Trigonal MgNi2Cu3 from first principles

The starting structure is a calculated one from the Alexandria database (agm003432537).

The geometry is from r2SCAN (our DFT code, 500 eV cutoff) under symmetry constraints. Single-point runs followed with the hybrid HSE06 (our DFT code). Values from PBEsol (our DFT code) and the machine-learned potential MACE-MPA-0 follow a separate relaxation.

Computing times, on virtual CPUs of a shared AMD EPYC server
Method | k-points | One run
r2SCAN (our DFT code) | 7×7×7 | 77 s on 1 CPU
r2SCAN (VASP) | 7×7×7 | not given
PBEsol (our DFT code) | 7×7×7 | 49 s on 1 CPU
r2SCAN+rVV10 (our DFT code) | 7×7×7 | 74 s on 2 CPUs
HSE06 (our DFT code) | 7×7×7 | 61 s on 12 CPUs
HSEsol (our DFT code) | 7×7×7 | 67 s on 12 CPUs
MACE-MPA-0 | n/a | under 1 s on 1 CPU
One run is the wall time to compute the 12-atom cell from scratch, at fixed geometry with those k-points, plus any analysis of its bands, orbitals and charges, which differs between methods.

The properties listed below are for a state with no moment on Ni. HSE06 tends to make a metal's bands too wide and its moments too large, so a GGA is often nearer to measurement. The density of states is a broadened average over interpolated bands, and can be 20% or more from the value at the Fermi level itself.

The crystal is trigonal (R-3m). Its primitive cell in POSCAR format:
MgNi2Cu3
1.0
-5.1134 0 0
2.5567 -4.4284 0
2.5567 1.4761 6.2768
Mg Ni Cu
2 4 6
Direct
0.4435 0.2218 0.6653
0.5565 0.7782 0.3347
0 0 0
0.5 0 0
0 0.5 0
0.5 0.5 0
0.9545 0.7229 0.6775
0.0455 0.2771 0.3225
0.9545 0.2316 0.6775
0.0455 0.7684 0.3225
0.4458 0.7229 0.6775
0.5542 0.2771 0.3225

Property | r2SCAN | HSE06 | PBEsol | MACE-MPA-0
Formation energy (eV/atom) | 0.011 | n/a | −0.016 | −0.025
Volume per atom (Å³) | 11.84 | n/a | 11.74 | 12.33
Bulk modulus (GPa) | n/a | n/a | 147 | 121
Density of states within 0.4 eV of E_F (states/eV per atom) | 0.62 | 0.42 | 0.65 | n/a
Shear modulus (GPa) | n/a | n/a | 61 | 49
Debye temperature from elasticity (K) | n/a | n/a | 409 | 370
Highest phonon at Γ (cm⁻¹) | n/a | n/a | 354 | 324

It has no band gap in r2SCAN, and the states at the Fermi level are mainly Ni d. It has none in HSE06 or HSEsol either. The force field EAM disagrees on the volume per atom, giving 13.84 Å³.

At 0 K, PBEsol finds no imaginary vibration at the zone centre.